Relaxed structures: RbAg3Se2

One point defect at a time was put into RbAg3Se2: Se interstitial; Ag interstitial. The perfect cell has 36 atoms. Its lattice was held, and the atoms relaxed.

A neutral Se interstitial in RbAg3Se2 (P-3m1), 36-atom cell, spin-polarized, relaxed in r2SCAN:
{"group": "P-31m", "cell": {"a": 10.13, "c": 12.709}, "sites": [["Ag", "3f", 0, 0.5, 0], ["Ag", "3g", 0, 0.5, 0.5], ["Ag", "6i", 0.1649, 0.3299, 0], ["Ag", "6j", 0.167, 0.334, 0.5], ["Rb", "2e", 0, 0, 0.2652], ["Rb", "4h", "1/3", "2/3", 0.2497], ["Se", "1a", 0, 0, 0], ["Se", "6k", 0, 0.334, 0.354], ["Se", "6k", 0, 0.3401, 0.8523]]}

A neutral Se interstitial in RbAg3Se2 (P-3m1), 36-atom cell, spin-polarized, relaxed in PBEsol (doubtful):
{"group": "P-31m", "cell": {"a": 10.054, "c": 12.263}, "sites": [["Ag", "3f", 0, 0.5, 0], ["Ag", "3g", 0, 0.5, 0.5], ["Ag", "6i", 0.1671, 0.3342, 0], ["Ag", "6j", 0.1636, 0.3272, 0.5], ["Rb", "2e", 0, 0, 0.2317], ["Rb", "4h", "1/3", "2/3", 0.2517], ["Se", "1b", 0, 0, 0.5], ["Se", "6k", 0, 0.3342, 0.8504], ["Se", "6k", 0, 0.3406, 0.3492]]}

A neutral Ag interstitial in RbAg3Se2 (P-3m1), 36-atom cell, relaxed in r2SCAN:
37
Lattice="8.7731 5.0652 0 8.7731 -5.0652 0 0 0 -12.7089" pbc="T T T"
Se 14.622 -1.642 -11.631
Se 2.924 -1.643 -11.495
Se 8.773 -1.643 -11.495
Ag 13.157 -2.488 -9.726
Ag 14.622 0.049 -9.725
Ag 7.313 2.577 -9.726
Ag 4.383 -2.499 -9.643
Ag 7.315 -2.498 -9.643
Ag 10.244 -2.478 -9.643
Ag 2.936 0.048 -9.643
Ag 8.761 0.048 -9.643
Ag 10.227 2.587 -9.643
Se 5.849 -3.352 -7.795
Se 11.717 -3.32 -7.795
Se 8.754 1.745 -7.795
Ag 14.622 -1.644 -7.512
Rb 8.861 -4.969 -6.394
Rb 5.849 -0.057 -6.394
Rb 11.61 0.096 -6.394
Se 2.924 -1.643 -5.073
Se 8.773 -1.643 -5.073
Se 14.622 -1.643 -4.913
Ag 4.393 -2.461 -3.202
Ag 7.305 -2.461 -3.202
Ag 10.216 -2.505 -3.202
Ag 2.899 0.038 -3.202
Ag 8.799 0.038 -3.202
Ag 10.255 2.56 -3.202
Ag 13.155 -2.49 -3.048
Ag 14.622 0.051 -3.048
Ag 7.316 2.575 -3.048
Se 11.602 -3.386 -1.306
Se 5.849 -3.221 -1.306
Se 8.868 1.679 -1.306
Rb 8.746 -5.035 -0.054
Rb 11.725 0.03 -0.054
Rb 5.849 0.077 -0.054

A neutral Ag interstitial in RbAg3Se2 (P-3m1), 36-atom cell, relaxed in PBEsol:
37
Lattice="8.7067 5.0268 0 8.7067 -5.0268 0 0 0 -12.2628" pbc="T T T"
Se 14.511 -1.631 -11.33
Se 2.902 -1.63 -11.134
Se 8.707 -1.63 -11.134
Ag 13.056 -2.471 -9.455
Ag 14.511 0.051 -9.457
Ag 7.26 2.556 -9.455
Ag 4.347 -2.49 -9.308
Ag 7.262 -2.49 -9.308
Ag 10.174 -2.452 -9.308
Ag 2.925 0.051 -9.308
Ag 8.684 0.051 -9.308
Ag 10.142 2.575 -9.308
Se 11.675 -3.268 -7.503
Se 14.511 1.643 -7.503
Se 8.641 1.759 -7.503
Ag 14.511 -1.628 -7.271
Rb 8.801 -4.928 -6.167
Rb 5.804 -0.062 -6.168
Rb 11.515 0.099 -6.167
Se 2.902 -1.63 -4.922
Se 8.706 -1.63 -4.922
Se 14.511 -1.631 -4.728
Ag 10.138 -2.487 -3.072
Ag 4.36 -2.442 -3.072
Ag 7.249 -2.442 -3.072
Ag 2.876 0.038 -3.072
Ag 8.733 0.038 -3.072
Ag 10.178 2.54 -3.072
Ag 13.051 -2.473 -2.899
Ag 14.511 0.055 -2.899
Ag 7.264 2.554 -2.899
Se 11.503 -3.367 -1.191
Se 5.804 -3.184 -1.191
Se 8.813 1.66 -1.191
Rb 8.683 -4.995 -0.056
Rb 11.632 0.032 -0.056
Rb 5.804 0.072 -0.056
